Relaxed structures: LaSbTe

Films of LaSbTe with (100) faces were cut to different thicknesses. Each has the bulk's composition, and bare surfaces. Indices refer to the conventional cell of the ordered crystal (P4/nmm). The in-plane lattice was held at the bulk's, and all atoms relaxed.

LaSbTe (P4/nmm), relaxed in PBE (VASP):
{"group": "P4/nmm", "origin": 2, "cell": {"a": 4.424, "c": 9.642}, "sites": [["La", "2c", 0.25, 0.25, 0.7228], ["Sb", "2a", 0.25, 0.75, 0], ["Te", "2c", 0.25, 0.25, 0.3714]]}

The (100) surface of LaSbTe (P4/nmm), 4.4 Å film, relaxed in PBE (VASP):
6
Lattice="4.4236 0 0 0 9.6422 0 0 0 15.2118" pbc="T T F"
Te 0 4.483 5.716
Sb 2.212 9.282 6.683
La 2.212 2.921 7.263
La 0 6.721 7.949
Sb 0 0.36 8.529
Te 2.212 5.159 9.496

The (100) surface of LaSbTe (P4/nmm), 6.6 Å film, relaxed in PBE (VASP):
9
Lattice="4.4236 0 0 0 9.6422 0 0 0 17.4236" pbc="T T F"
Te 0 3.761 6.472
Sb 2.212 9.483 6.545
La 0 6.916 6.625
La 2.212 2.78 8.712
Te 2.212 6.09 8.712
Sb 0 9.571 8.712
La 0 6.916 10.799
Sb 2.212 9.483 10.878
Te 0 3.761 10.952

The (100) surface of LaSbTe (P4/nmm), 8.8 Å film, relaxed in PBE (VASP):
12
Lattice="4.4236 0 0 0 9.6422 0 0 0 19.6354" pbc="T T F"
Te 0 3.737 6.143
Sb 2.212 9.467 6.58
La 0 6.735 6.932
La 2.212 2.77 8.253
Sb 0 9.605 8.544
Te 2.212 6.084 9.021
Te 0 3.558 10.614
Sb 2.212 0.037 11.091
La 0 6.873 11.383
La 2.212 2.907 12.703
Sb 0 0.175 13.056
Te 2.212 5.905 13.492

The (100) surface of LaSbTe (P4/nmm), 11.1 Å film, relaxed in PBE (VASP):
15
Lattice="4.4236 0 0 0 9.6422 0 0 0 21.8472" pbc="T T F"
Te 0 3.722 6.369
Sb 2.212 9.491 6.534
La 0 6.826 6.745
La 2.212 2.747 8.54
Sb 0 9.624 8.618
Te 2.212 6.059 8.824
Sb 2.212 0.083 10.924
Te 0 3.574 10.924
La 0 7.091 10.924
Te 2.212 6.059 13.023
Sb 0 9.624 13.23
La 2.212 2.747 13.308
La 0 6.826 15.102
Sb 2.212 9.491 15.313
Te 0 3.722 15.478
